Relaxed structures from a DFT study of Sn on Al's site in Al2O3 (R-3c)

They can include metastable forms and reference structures, such as a clean host or a free molecule. Learned potentials proposed many of the starting structures, and made any amorphous part.

A periodic cell (Al31O48Sn, charge +1), relaxed in r2SCAN:
80
Lattice="-4.7595 -8.2436 0 -9.5189 0 0 -4.7595 -2.7479 -8.6638" pbc="T T T"
Al -9.533 -8.19 -8.461
Al -7.178 -4.166 -8.462
Al -11.842 -4.137 -8.461
Al -14.275 -8.246 -8.426
O -13.38 -9.614 -7.579
O -8.53 -9.491 -7.611
O -11.164 -8.377 -7.573
O -15.908 -8.337 -7.578
O -13.539 -6.786 -7.578
O -8.783 -6.745 -7.593
O -10.965 -5.508 -7.593
O -6.199 -5.484 -7.577
O -13.468 -4.354 -7.609
O -8.802 -4.238 -7.593
O -11.187 -2.632 -7.574
O -6.552 -2.648 -7.611
Sn -4.758 -2.748 -6.817
Al -11.881 -6.869 -6.742
Al -7.145 -6.86 -6.743
Al -9.523 -2.763 -6.743
Al -9.517 -5.497 -6.26
Al -16.583 -9.567 -6.24
Al -11.978 -9.581 -6.24
Al -14.267 -5.587 -6.239
O -14.976 -9.728 -5.405
O -10.312 -9.71 -5.364
O -12.642 -8.111 -5.404
O -7.871 -8.13 -5.414
O -15.21 -6.897 -5.405
O -10.438 -6.87 -5.42
O -12.619 -5.606 -5.413
O -7.866 -5.609 -5.421
O -5.471 -4.081 -5.367
O -10.244 -4.012 -5.42
O -8.06 -2.756 -5.414
O -12.766 -2.703 -5.366
Al -9.516 -8.222 -4.562
Al -11.876 -4.134 -4.561
Al -7.155 -4.134 -4.562
Al -14.276 -8.245 -4.548
Al -11.897 -6.868 -4.086
Al -7.138 -6.873 -4.086
Al -9.514 -2.75 -4.086
Al -4.757 -2.748 -4.022
O -8.789 -6.979 -3.253
O -11.164 -5.386 -3.252
O -8.596 -4.126 -3.253
O -10.98 -8.239 -3.241
O -6.214 -8.245 -3.242
O -13.547 -6.983 -3.242
O -6.41 -5.393 -3.242
O -3.827 -4.123 -3.248
O -11.159 -2.859 -3.241
O -6.413 -2.868 -3.247
O -8.788 -1.263 -3.242
O -4.032 -1.255 -3.247
Al -9.517 -5.497 -2.415
Al -4.753 -5.501 -2.419
Al -7.142 -1.376 -2.418
Al -2.376 -1.369 -2.418
Al -14.276 -8.244 -1.923
Al -9.519 -8.241 -1.931
Al -11.892 -4.124 -1.93
Al -7.139 -4.126 -1.931
O -12.633 -8.352 -1.058
O -7.875 -8.36 -1.101
O -10.238 -6.758 -1.088
O -5.486 -6.768 -1.058
O -12.817 -5.488 -1.1
O -8.064 -5.491 -1.088
O -10.247 -4.242 -1.088
O -5.489 -4.231 -1.092
O -7.859 -2.643 -1.101
O -3.11 -2.642 -1.093
O -10.431 -1.371 -1.06
O -5.675 -1.375 -1.092
Al -7.168 -6.864 -0.268
Al -11.874 -6.848 -0.267
Al -9.509 -2.779 -0.266
Al -4.758 -2.75 -0.248

A periodic cell (Al31O48Sn, charge -1), relaxed in r2SCAN:
80
Lattice="-4.7595 -8.2436 0 -9.5189 0 0 -4.7595 -2.7479 -8.6638" pbc="T T T"
Al -14.276 -8.245 -8.43
Al -9.527 -8.172 -8.442
Al -7.195 -4.168 -8.443
Al -11.83 -4.15 -8.441
O -13.454 -9.568 -7.557
O -8.382 -9.226 -7.582
O -11.169 -8.376 -7.575
O -15.832 -8.292 -7.557
O -13.539 -6.874 -7.556
O -8.764 -6.704 -7.599
O -10.94 -5.545 -7.599
O -6.197 -5.488 -7.575
O -13.318 -4.616 -7.583
O -8.846 -4.241 -7.599
O -6.849 -2.65 -7.585
O -11.184 -2.626 -7.575
Sn -4.755 -2.748 -7.158
Al -11.899 -6.881 -6.741
Al -7.126 -6.869 -6.741
Al -9.523 -2.741 -6.741
Al -9.517 -5.497 -6.267
Al -16.63 -9.576 -6.23
Al -11.946 -9.619 -6.232
Al -14.252 -5.541 -6.231
O -15 -9.726 -5.383
O -12.631 -8.132 -5.382
O -7.85 -8.104 -5.375
O -15.197 -6.877 -5.382
O -10.43 -6.873 -5.417
O -12.607 -5.635 -5.375
O -7.868 -5.6 -5.418
O -10.252 -4.018 -5.418
O -8.091 -2.752 -5.375
O -10.333 -9.685 -5.334
O -5.481 -4.111 -5.332
O -12.734 -2.694 -5.33
Al -14.276 -8.245 -4.551
Al -9.52 -8.244 -4.575
Al -11.893 -4.119 -4.573
Al -7.135 -4.128 -4.574
Al -4.757 -2.75 -4.184
Al -11.896 -6.869 -4.083
Al -7.139 -6.871 -4.083
Al -9.515 -2.751 -4.083
O -8.8 -6.974 -3.256
O -11.153 -5.38 -3.257
O -8.597 -4.139 -3.257
O -3.824 -4.107 -3.258
O -6.4 -2.877 -3.258
O -4.047 -1.263 -3.258
O -10.994 -8.227 -3.214
O -6.21 -8.242 -3.227
O -13.548 -6.989 -3.227
O -6.417 -5.411 -3.214
O -11.139 -2.857 -3.214
O -8.793 -1.26 -3.227
Al -9.516 -5.497 -2.412
Al -4.738 -5.484 -2.425
Al -7.136 -1.398 -2.424
Al -2.397 -1.366 -2.424
Al -14.277 -8.245 -1.89
Al -9.536 -8.245 -1.949
Al -11.886 -4.108 -1.949
Al -7.129 -4.14 -1.949
O -7.896 -8.361 -1.144
O -10.247 -6.754 -1.095
O -12.807 -5.47 -1.145
O -8.062 -5.503 -1.096
O -10.239 -4.236 -1.096
O -5.482 -4.229 -1.093
O -7.849 -2.661 -1.145
O -3.113 -2.637 -1.094
O -5.678 -1.382 -1.093
O -12.624 -8.349 -1.04
O -5.493 -6.761 -1.041
O -10.434 -1.381 -1.041
Al -7.201 -6.885 -0.238
Al -11.875 -6.807 -0.238
Al -9.473 -2.799 -0.238
Al -4.758 -2.749 -0.246

A periodic cell (Al31O48Sn, atomic moments summing to 0.8 μB), relaxed in r2SCAN:
80
Lattice="-4.7595 -8.2436 0 -9.5189 0 0 -4.7595 -2.7479 -8.6638" pbc="T T T"
Al -9.528 -8.178 -8.452
Al -7.19 -4.167 -8.453
Al -11.833 -4.146 -8.452
Al -14.276 -8.245 -8.428
O -13.421 -9.589 -7.566
O -8.443 -9.343 -7.592
O -11.165 -8.376 -7.575
O -15.867 -8.313 -7.565
O -13.539 -6.833 -7.566
O -8.771 -6.724 -7.595
O -10.952 -5.529 -7.595
O -6.198 -5.485 -7.575
O -13.385 -4.504 -7.591
O -8.826 -4.238 -7.595
O -11.186 -2.629 -7.575
O -6.721 -2.645 -7.594
Sn -4.757 -2.748 -6.988
Al -11.889 -6.879 -6.74
Al -7.133 -6.861 -6.74
Al -9.526 -2.751 -6.74
Al -9.517 -5.497 -6.262
Al -16.607 -9.568 -6.235
Al -11.965 -9.602 -6.236
Al -14.257 -5.565 -6.235
O -14.991 -9.726 -5.391
O -10.319 -9.702 -5.356
O -12.635 -8.124 -5.391
O -7.859 -8.114 -5.393
O -15.201 -6.885 -5.391
O -10.434 -6.874 -5.42
O -12.612 -5.624 -5.393
O -7.865 -5.603 -5.42
O -5.473 -4.09 -5.356
O -10.251 -4.014 -5.421
O -8.079 -2.754 -5.393
O -12.756 -2.699 -5.355
Al -9.519 -8.236 -4.57
Al -11.888 -4.125 -4.57
Al -7.142 -4.13 -4.57
Al -14.276 -8.245 -4.546
Al -11.896 -6.868 -4.084
Al -7.14 -6.872 -4.084
Al -9.514 -2.752 -4.085
Al -4.757 -2.749 -4.112
O -8.796 -6.977 -3.255
O -11.158 -5.382 -3.256
O -8.596 -4.133 -3.256
O -3.827 -4.113 -3.255
O -6.404 -2.872 -3.255
O -4.04 -1.261 -3.256
O -10.988 -8.234 -3.228
O -6.213 -8.242 -3.232
O -13.546 -6.986 -3.232
O -6.412 -5.403 -3.228
O -11.15 -2.856 -3.228
O -8.791 -1.263 -3.232
Al -9.517 -5.497 -2.414
Al -4.745 -5.492 -2.421
Al -7.139 -1.389 -2.421
Al -2.388 -1.367 -2.421
Al -14.276 -8.245 -1.903
Al -9.528 -8.243 -1.942
Al -11.889 -4.114 -1.942
Al -7.133 -4.134 -1.942
O -7.888 -8.362 -1.125
O -10.244 -6.757 -1.093
O -12.812 -5.476 -1.125
O -8.062 -5.498 -1.093
O -10.243 -4.237 -1.093
O -5.484 -4.23 -1.094
O -7.851 -2.654 -1.125
O -3.111 -2.639 -1.094
O -5.676 -1.379 -1.093
O -12.632 -8.352 -1.042
O -5.487 -6.767 -1.043
O -10.433 -1.372 -1.043
Al -7.186 -6.875 -0.253
Al -11.875 -6.826 -0.253
Al -9.488 -2.789 -0.252
Al -4.758 -2.749 -0.247

A periodic cell (Al75O114Sn, charge +1), relaxed in r2SCAN:
190
Lattice="7.1392 9.6176 4.3319 11.8987 -1.3739 -4.3319 -4.7595 10.9915 -4.3319" pbc="T T T"
O 7.947 8.015 -7.617
O 5.348 9.72 -7.617
O 8.124 11.118 -7.616
Sn 7.139 9.617 -6.799
Al 7.146 6.777 -6.242
Al 4.675 11.032 -6.242
Al 9.596 11.044 -6.242
O 8.789 4.235 -5.413
O 6.21 5.468 -5.406
O 10.975 5.501 -5.419
O 4.031 6.755 -5.416
O 8.793 6.758 -5.412
O 6.42 8.29 -5.365
O 1.657 8.354 -5.419
O 11.173 8.357 -5.416
O 3.835 9.615 -5.412
O 8.648 9.659 -5.365
O 1.653 10.88 -5.413
O 6.349 10.904 -5.364
O 11.198 10.888 -5.405
O 4.01 12.498 -5.405
O 8.789 12.48 -5.412
O 6.214 13.741 -5.416
O 10.976 13.738 -5.413
O 8.786 14.998 -5.419
Al 7.142 4.108 -4.56
Al 11.902 4.142 -4.578
Al 0.016 8.231 -4.578
Al 9.541 8.23 -4.55
Al 2.367 12.37 -4.56
Al 11.909 12.375 -4.56
Al 9.5 16.48 -4.578
Al 4.736 8.231 -4.55
Al 7.14 12.392 -4.55
Al 11.879 1.436 -4.131
Al 4.757 5.486 -4.085
Al 9.517 5.491 -4.088
Al -2.316 9.604 -4.131
Al 2.377 9.622 -4.088
Al 11.908 9.62 -4.085
Al 4.753 13.747 -4.085
Al 9.524 13.74 -4.088
Al 11.855 17.813 -4.131
Al 7.139 9.618 -4.002
O 12.627 2.878 -3.256
O 10.441 4.121 -3.253
O 12.626 5.389 -3.253
O 0.734 6.98 -3.253
O -1.441 8.235 -3.256
O 0.728 9.506 -3.253
O 10.248 15.225 -3.253
O 8.058 16.484 -3.253
O 10.232 17.74 -3.256
O 8.035 0.014 -3.246
O 10.245 1.249 -3.24
O 7.868 2.857 -3.248
O 5.682 4.119 -3.243
O 3.108 5.385 -3.249
O 7.867 5.384 -3.248
O 5.483 6.975 -3.242
O 10.248 6.978 -3.247
O 3.299 8.245 -3.247
O 8.067 8.241 -3.235
O 12.82 8.242 -3.249
O 5.483 9.503 -3.235
O 10.256 9.505 -3.242
O -1.661 11.112 -3.24
O 3.109 11.104 -3.248
O 7.868 11.109 -3.235
O 12.63 11.105 -3.243
O 0.92 12.366 -3.247
O 5.679 12.373 -3.242
O 10.442 12.365 -3.248
O -1.626 13.644 -3.246
O 3.105 13.629 -3.243
O 7.871 13.629 -3.247
O 12.63 13.629 -3.247
O 5.49 15.225 -3.249
O 15.009 15.195 -3.246
O 12.833 16.492 -3.24
Al 4.757 2.752 -2.406
Al 9.518 2.759 -2.404
Al 14.277 2.764 -2.411
Al -2.365 6.863 -2.412
Al 2.379 6.871 -2.407
Al 7.136 6.862 -2.398
Al 11.898 6.868 -2.407
Al 0.01 10.987 -2.404
Al 4.755 10.998 -2.398
Al 9.527 10.992 -2.398
Al 14.276 10.988 -2.406
Al 2.384 15.114 -2.406
Al 7.141 15.114 -2.407
Al 11.89 15.107 -2.404
Al 9.506 19.226 -2.412
Al 4.766 0.002 -1.933
Al 2.383 4.13 -1.933
Al 7.138 4.122 -1.92
Al 11.894 4.127 -1.928
Al 0.006 8.245 -1.928
Al 4.758 8.241 -1.912
Al 9.522 8.244 -1.912
Al 14.27 8.242 -1.933
Al 2.38 12.367 -1.92
Al 7.137 12.368 -1.912
Al 11.9 12.364 -1.92
Al 16.653 12.37 -1.932
Al -0.002 16.481 -1.932
Al 4.765 16.48 -1.933
Al 9.517 16.481 -1.928
O 4.04 1.486 -1.085
O 6.215 2.75 -1.079
O 1.458 2.761 -1.101
O -0.733 4.022 -1.088
O 4.03 4.013 -1.084
O 8.79 4.014 -1.083
O 1.651 5.611 -1.088
O 6.41 5.607 -1.08
O 11.166 5.607 -1.086
O 15.921 5.598 -1.088
O 3.837 6.869 -1.082
O 8.597 6.871 -1.08
O 13.353 6.867 -1.088
O 1.652 8.135 -1.086
O 6.411 8.134 -1.08
O 11.171 8.132 -1.082
O 15.918 8.125 -1.101
O 4.032 9.728 -1.08
O 8.789 9.729 -1.079
O 13.547 9.727 -1.084
O 1.461 10.99 -1.083
O 6.218 10.99 -1.08
O 10.977 10.991 -1.08
O 15.731 10.999 -1.085
O 4.031 12.255 -1.08
O 8.789 12.253 -1.08
O 13.549 12.251 -1.079
O 11.166 13.848 -1.083
O 1.654 13.851 -1.079
O 6.41 13.852 -1.082
O 3.84 15.112 -1.084
O 8.599 15.11 -1.086
O 1.647 16.368 -1.085
O 6.414 16.374 -1.088
O 4.042 17.966 -1.101
O 6.229 19.233 -1.088
Al 2.403 1.398 -0.268
Al 16.625 9.626 -0.268
Al 2.389 17.829 -0.268
Al 4.759 5.497 -0.243
Al 9.518 5.497 -0.243
Al 2.381 9.618 -0.243
Al 7.139 9.618 -0.239
Al 11.898 9.616 -0.243
Al 4.761 13.74 -0.243
Al 9.518 13.738 -0.243
Al 4.773 2.76 0.24
Al 2.378 6.872 0.236
Al 7.141 6.868 0.243
Al 11.898 6.867 0.236
Al 4.757 10.991 0.243
Al 9.52 10.994 0.243
Al 14.261 10.997 0.24
Al 2.383 15.095 0.24
Al 7.142 15.114 0.236
O 5.494 4.239 1.084
O 3.302 5.501 1.08
O 8.062 5.495 1.083
O 5.491 6.76 1.087
O 10.251 6.756 1.076
O 3.105 8.353 1.075
O 7.867 8.355 1.087
O 12.623 8.353 1.08
O 5.682 9.619 1.088
O 10.438 9.619 1.087
O 3.108 10.88 1.083
O 7.868 10.879 1.088
O 12.619 10.882 1.084
O 5.489 12.473 1.087
O 10.248 12.478 1.083
O 3.304 13.731 1.084
O 8.061 13.743 1.076
O 5.492 14.999 1.08
Al 4.753 8.246 1.909
Al 9.52 8.237 1.909
Al 7.144 12.37 1.91
Al 7.139 9.618 2.4
O 6.223 8.245 3.269
O 8.786 9.51 3.269
O 6.409 11.098 3.27

A periodic cell (Al75O114Sn, charge -1), relaxed in r2SCAN:
190
Lattice="7.1392 9.6176 4.3319 11.8987 -1.3739 -4.3319 -4.7595 10.9915 -4.3319" pbc="T T T"
O 8.093 7.731 -7.592
O 5.029 9.734 -7.592
O 8.295 11.387 -7.592
Sn 7.139 9.617 -7.156
Al 7.155 6.826 -6.228
Al 4.713 10.999 -6.228
Al 9.548 11.027 -6.228
O 8.799 4.213 -5.4
O 6.208 5.472 -5.406
O 10.985 5.493 -5.422
O 8.809 6.726 -5.384
O 4.022 6.754 -5.415
O 1.644 8.349 -5.422
O 11.177 8.35 -5.415
O 3.8 9.617 -5.384
O 1.628 10.882 -5.4
O 11.194 10.884 -5.406
O 4.014 12.496 -5.406
O 8.808 12.509 -5.384
O 6.217 13.748 -5.415
O 10.989 13.757 -5.4
O 8.787 15.01 -5.422
O 6.41 8.257 -5.326
O 8.681 9.666 -5.326
O 6.325 10.929 -5.326
Al 7.145 4.121 -4.569
Al 11.906 4.151 -4.576
Al 0.021 8.222 -4.576
Al 4.757 8.235 -4.561
Al 9.527 8.246 -4.56
Al 2.376 12.361 -4.569
Al 7.133 12.371 -4.561
Al 11.896 12.37 -4.569
Al 9.489 16.479 -4.576
Al 7.139 9.617 -4.165
Al 11.893 1.455 -4.11
Al 4.76 5.493 -4.09
Al 9.518 5.496 -4.09
Al -2.307 9.581 -4.11
Al 2.38 9.617 -4.09
Al 11.899 9.62 -4.09
Al 4.756 13.739 -4.09
Al 9.518 13.739 -4.09
Al 11.83 17.816 -4.11
O 12.632 2.932 -3.262
O 3.109 5.386 -3.255
O 12.627 5.412 -3.258
O 0.753 6.967 -3.258
O -1.398 8.203 -3.262
O 12.818 8.244 -3.254
O 5.489 15.222 -3.255
O 8.037 16.473 -3.258
O 10.182 17.717 -3.262
O 7.934 0.092 -3.22
O 10.24 1.26 -3.246
O 7.861 2.876 -3.249
O 5.68 4.121 -3.247
O 10.437 4.128 -3.248
O 7.865 5.39 -3.244
O 5.471 6.96 -3.218
O 10.25 6.979 -3.244
O 3.299 8.242 -3.244
O 8.069 8.25 -3.237
O 0.736 9.506 -3.248
O 5.489 9.495 -3.237
O 10.274 9.502 -3.217
O -1.65 11.111 -3.246
O 3.115 11.102 -3.244
O 7.858 11.107 -3.237
O 12.628 11.102 -3.247
O 0.94 12.363 -3.249
O 5.672 12.39 -3.217
O 10.437 12.36 -3.244
O 3.108 13.629 -3.247
O 7.867 13.631 -3.244
O 12.616 13.613 -3.249
O -1.508 13.692 -3.22
O 14.991 15.068 -3.22
O 10.244 15.218 -3.248
O 12.826 16.482 -3.246
Al 14.29 2.749 -2.417
Al 4.751 2.759 -2.406
Al 9.515 2.75 -2.406
Al -2.385 6.858 -2.417
Al 2.388 6.873 -2.408
Al 7.138 6.882 -2.41
Al 11.891 6.875 -2.408
Al 0.003 10.993 -2.406
Al 4.771 10.986 -2.41
Al 9.508 10.984 -2.41
Al 14.272 10.979 -2.406
Al 2.393 15.115 -2.406
Al 7.137 15.104 -2.409
Al 11.898 15.109 -2.406
Al 9.511 19.245 -2.417
Al 4.755 0.005 -1.928
Al 2.391 4.142 -1.945
Al 7.14 4.132 -1.927
Al 11.899 4.13 -1.933
Al 0.006 8.239 -1.933
Al 4.766 8.246 -1.926
Al 9.513 8.249 -1.926
Al 14.254 8.243 -1.945
Al 2.388 12.359 -1.927
Al 7.137 12.358 -1.926
Al 11.888 12.361 -1.927
Al 16.655 12.359 -1.928
Al 0.006 16.488 -1.928
Al 4.771 16.467 -1.945
Al 9.511 16.483 -1.933
O 4.044 1.5 -1.087
O 1.473 2.783 -1.143
O 6.225 2.753 -1.083
O -0.727 4.027 -1.085
O 4.044 4.028 -1.098
O 8.789 4.016 -1.085
O 1.658 5.619 -1.091
O 6.414 5.613 -1.078
O 11.165 5.607 -1.092
O 15.913 5.601 -1.085
O 3.839 6.875 -1.08
O 8.597 6.874 -1.079
O 13.342 6.87 -1.091
O 1.653 8.135 -1.092
O 6.412 8.133 -1.071
O 11.163 8.131 -1.08
O 15.89 8.127 -1.142
O 4.034 9.726 -1.079
O 8.787 9.73 -1.071
O 13.527 9.732 -1.098
O 1.462 10.989 -1.085
O 6.217 10.989 -1.071
O 10.969 10.992 -1.078
O 15.717 10.996 -1.087
O 4.033 12.247 -1.078
O 8.786 12.252 -1.079
O 13.54 12.258 -1.083
O 1.651 13.841 -1.083
O 6.414 13.846 -1.08
O 11.165 13.847 -1.085
O 3.846 15.092 -1.098
O 8.598 15.109 -1.092
O 1.656 16.357 -1.087
O 6.416 16.363 -1.091
O 4.053 17.942 -1.143
O 6.23 19.224 -1.085
Al 2.418 1.444 -0.237
Al 4.763 5.506 -0.242
Al 9.519 5.498 -0.25
Al 2.381 9.616 -0.25
Al 7.139 9.617 -0.228
Al 11.887 9.616 -0.242
Al 16.577 9.615 -0.237
Al 4.766 13.73 -0.242
Al 9.516 13.739 -0.25
Al 2.421 17.792 -0.237
Al 4.813 2.771 0.241
Al 2.381 6.873 0.235
Al 7.141 6.871 0.243
Al 11.895 6.869 0.235
Al 4.759 10.988 0.243
Al 9.516 10.993 0.243
Al 14.231 11.026 0.241
Al 2.373 15.055 0.241
Al 7.141 15.11 0.235
O 5.519 4.258 1.076
O 3.311 5.507 1.081
O 8.067 5.49 1.071
O 5.492 6.771 1.092
O 10.254 6.753 1.066
O 3.101 8.351 1.066
O 7.864 8.356 1.095
O 12.613 8.357 1.081
O 5.684 9.62 1.095
O 10.428 9.614 1.092
O 3.1 10.878 1.071
O 7.868 10.876 1.095
O 12.59 10.894 1.076
O 5.497 12.467 1.092
O 10.249 12.484 1.071
O 3.308 13.699 1.076
O 8.061 13.747 1.066
O 5.493 14.988 1.081
Al 9.515 8.226 1.92
Al 4.746 8.255 1.92
Al 7.155 12.371 1.92
Al 7.139 9.617 2.439
O 6.219 8.233 3.286
O 8.797 9.513 3.286
O 6.4 11.106 3.286

A periodic cell (Al75O114Sn, atomic moments summing to 0.8 μB), relaxed in r2SCAN:
190
Lattice="7.1392 9.6176 4.3319 11.8987 -1.3739 -4.3319 -4.7595 10.9915 -4.3319" pbc="T T T"
O 8.028 7.854 -7.59
O 5.167 9.729 -7.59
O 8.221 11.27 -7.59
Sn 7.139 9.617 -6.977
Al 7.155 6.798 -6.233
Al 4.689 11.014 -6.233
Al 9.573 11.041 -6.233
O 8.796 4.221 -5.401
O 6.211 5.472 -5.401
O 10.981 5.496 -5.416
O 8.803 6.737 -5.392
O 4.028 6.756 -5.413
O 6.418 8.282 -5.353
O 1.649 8.351 -5.416
O 11.173 8.354 -5.413
O 3.812 9.616 -5.392
O 8.656 9.661 -5.353
O 1.637 10.88 -5.401
O 6.342 10.91 -5.353
O 11.193 10.887 -5.401
O 4.013 12.494 -5.401
O 8.801 12.499 -5.392
O 6.216 13.743 -5.413
O 10.983 13.751 -5.401
O 8.787 15.005 -5.416
Al 7.144 4.114 -4.56
Al 11.904 4.146 -4.573
Al 0.018 8.226 -4.573
Al 4.749 8.235 -4.557
Al 9.531 8.239 -4.557
Al 2.37 12.365 -4.56
Al 7.136 12.378 -4.557
Al 11.902 12.373 -4.56
Al 9.494 16.48 -4.573
Al 11.886 1.448 -4.115
Al 4.759 5.489 -4.085
Al 9.517 5.494 -4.084
Al -2.31 9.591 -4.115
Al 2.378 9.619 -4.084
Al 7.139 9.617 -4.092
Al 11.904 9.621 -4.085
Al 4.754 13.742 -4.085
Al 9.521 13.739 -4.084
Al 11.84 17.813 -4.115
O 12.632 2.906 -3.255
O 12.626 5.401 -3.252
O 0.743 6.974 -3.252
O -1.42 8.216 -3.255
O 8.047 16.478 -3.252
O 10.205 17.73 -3.255
O 7.98 0.051 -3.227
O 10.241 1.256 -3.238
O 7.864 2.866 -3.244
O 5.681 4.12 -3.242
O 10.439 4.125 -3.246
O 3.11 5.386 -3.25
O 7.866 5.386 -3.241
O 5.48 6.97 -3.231
O 10.249 6.981 -3.243
O 3.3 8.243 -3.243
O 8.066 8.247 -3.236
O 12.818 8.244 -3.25
O 0.732 9.505 -3.246
O 5.488 9.5 -3.236
O 10.261 9.505 -3.231
O -1.654 11.111 -3.238
O 3.111 11.104 -3.241
O 7.862 11.106 -3.236
O 12.629 11.104 -3.242
O 0.929 12.365 -3.244
O 5.675 12.378 -3.231
O 10.44 12.363 -3.241
O 3.106 13.629 -3.242
O 7.867 13.629 -3.243
O 12.623 13.621 -3.244
O -1.567 13.672 -3.227
O 15.003 15.129 -3.227
O 5.489 15.222 -3.25
O 10.245 15.222 -3.246
O 12.829 16.485 -3.238
Al 4.754 2.755 -2.401
Al 9.516 2.755 -2.401
Al 14.285 2.762 -2.409
Al -2.372 6.856 -2.409
Al 2.385 6.871 -2.404
Al 7.138 6.873 -2.401
Al 11.895 6.874 -2.404
Al 0.006 10.99 -2.401
Al 4.762 10.991 -2.401
Al 9.516 10.989 -2.401
Al 14.274 10.984 -2.401
Al 2.388 15.114 -2.401
Al 7.137 15.108 -2.404
Al 11.894 15.108 -2.401
Al 9.503 19.235 -2.409
Al 4.756 0.005 -1.925
Al 2.387 4.138 -1.936
Al 7.137 4.127 -1.919
Al 11.896 4.128 -1.927
Al 0.006 8.242 -1.927
Al 4.763 8.244 -1.917
Al 9.516 8.247 -1.917
Al 14.26 8.242 -1.936
Al 2.384 12.364 -1.919
Al 7.137 12.362 -1.917
Al 11.895 12.362 -1.919
Al 16.655 12.361 -1.925
Al 0.005 16.487 -1.925
Al 4.769 16.472 -1.936
Al 9.514 16.482 -1.927
O 4.038 1.493 -1.081
O 1.465 2.775 -1.118
O 6.22 2.751 -1.076
O -0.729 4.023 -1.082
O 4.036 4.021 -1.086
O 8.788 4.016 -1.081
O 1.654 5.616 -1.084
O 6.412 5.612 -1.075
O 11.165 5.608 -1.086
O 15.917 5.601 -1.082
O 3.84 6.873 -1.078
O 8.596 6.874 -1.076
O 13.346 6.869 -1.085
O 1.653 8.135 -1.086
O 6.412 8.134 -1.071
O 11.165 8.133 -1.077
O 15.901 8.125 -1.118
O 4.035 9.727 -1.076
O 8.787 9.73 -1.071
O 13.537 9.729 -1.086
O 1.463 10.99 -1.081
O 6.217 10.989 -1.071
O 10.971 10.991 -1.075
O 15.725 10.995 -1.081
O 4.033 12.25 -1.075
O 8.786 12.251 -1.076
O 13.545 12.255 -1.076
O 1.652 13.847 -1.076
O 6.411 13.847 -1.077
O 11.165 13.847 -1.081
O 3.843 15.103 -1.086
O 8.598 15.11 -1.086
O 1.653 16.365 -1.081
O 6.416 16.368 -1.084
O 4.05 17.952 -1.118
O 6.228 19.228 -1.082
Al 2.408 1.422 -0.246
Al 4.761 5.502 -0.238
Al 9.518 5.498 -0.243
Al 2.382 9.617 -0.243
Al 7.139 9.617 -0.229
Al 11.892 9.616 -0.238
Al 16.602 9.618 -0.246
Al 4.763 13.734 -0.238
Al 9.517 13.738 -0.243
Al 2.407 17.813 -0.246
Al 4.79 2.766 0.245
Al 2.38 6.873 0.239
Al 7.142 6.87 0.248
Al 11.895 6.868 0.239
Al 4.757 10.989 0.248
Al 9.517 10.994 0.248
Al 14.247 11.009 0.245
Al 2.379 15.077 0.245
Al 7.141 15.111 0.239
O 5.505 4.249 1.085
O 3.308 5.507 1.086
O 8.064 5.492 1.081
O 5.492 6.768 1.094
O 10.252 6.755 1.074
O 3.103 8.352 1.074
O 7.864 8.357 1.098
O 12.614 8.355 1.086
O 5.684 9.62 1.098
O 10.43 9.616 1.094
O 3.103 10.879 1.081
O 7.868 10.876 1.098
O 12.605 10.887 1.085
O 5.494 12.469 1.094
O 10.249 12.482 1.081
O 3.306 13.717 1.085
O 8.061 13.745 1.074
O 5.494 14.99 1.086
Al 9.517 8.23 1.919
Al 4.748 8.252 1.919
Al 7.152 12.371 1.919
Al 7.139 9.617 2.429
O 6.221 8.243 3.29
O 8.788 9.511 3.291
O 6.407 11.099 3.29

A periodic cell (Al31O48Sn, charge +1), relaxed in HSE06:
80
Lattice="-4.7595 -8.2436 0 -9.5189 0 0 -4.7595 -2.7479 -8.6638" pbc="T T T"
Al -9.532 -8.192 -8.461
Al -7.175 -4.164 -8.459
Al -11.842 -4.136 -8.46
Al -14.276 -8.244 -8.424
O -13.376 -9.612 -7.578
O -8.539 -9.506 -7.612
O -11.164 -8.375 -7.574
O -15.91 -8.34 -7.578
O -13.541 -6.781 -7.577
O -8.786 -6.745 -7.592
O -10.963 -5.507 -7.591
O -6.199 -5.487 -7.575
O -13.476 -4.34 -7.612
O -8.801 -4.238 -7.592
O -11.184 -2.629 -7.575
O -6.534 -2.645 -7.613
Sn -4.757 -2.751 -6.795
Al -11.882 -6.869 -6.743
Al -7.146 -6.861 -6.743
Al -9.52 -2.763 -6.742
Al -9.516 -5.496 -6.258
Al -16.582 -9.568 -6.241
Al -11.977 -9.581 -6.241
Al -14.268 -5.585 -6.24
O -14.979 -9.731 -5.404
O -10.3 -9.717 -5.377
O -12.639 -8.112 -5.404
O -7.87 -8.133 -5.414
O -15.21 -6.893 -5.404
O -10.441 -6.871 -5.421
O -12.62 -5.608 -5.413
O -7.864 -5.611 -5.421
O -5.473 -4.069 -5.377
O -10.246 -4.01 -5.42
O -8.058 -2.754 -5.413
O -12.778 -2.708 -5.377
Al -14.276 -8.245 -4.552
Al -9.517 -8.223 -4.562
Al -11.878 -4.133 -4.562
Al -7.155 -4.135 -4.562
Al -11.897 -6.868 -4.086
Al -7.14 -6.874 -4.087
Al -9.512 -2.75 -4.087
Al -4.757 -2.749 -4.016
O -8.791 -6.98 -3.253
O -11.165 -5.382 -3.253
O -8.594 -4.127 -3.253
O -10.979 -8.24 -3.241
O -6.212 -8.245 -3.244
O -13.549 -6.984 -3.243
O -6.411 -5.392 -3.242
O -3.826 -4.122 -3.246
O -11.159 -2.858 -3.243
O -6.411 -2.869 -3.246
O -8.789 -1.259 -3.244
O -4.035 -1.254 -3.246
Al -9.517 -5.497 -2.413
Al -4.753 -5.501 -2.42
Al -7.143 -1.378 -2.419
Al -2.376 -1.369 -2.42
Al -14.276 -8.245 -1.924
Al -9.52 -8.241 -1.929
Al -11.891 -4.121 -1.929
Al -7.139 -4.128 -1.929
O -12.632 -8.356 -1.06
O -7.874 -8.363 -1.101
O -10.241 -6.758 -1.087
O -5.484 -6.768 -1.06
O -12.819 -5.487 -1.101
O -8.064 -5.495 -1.086
O -10.246 -4.242 -1.087
O -5.485 -4.233 -1.091
O -7.858 -2.643 -1.1
O -3.109 -2.638 -1.091
O -10.434 -1.37 -1.06
O -5.677 -1.377 -1.091
Al -7.165 -6.866 -0.267
Al -11.878 -6.85 -0.268
Al -9.509 -2.777 -0.267
Al -4.757 -2.749 -0.245
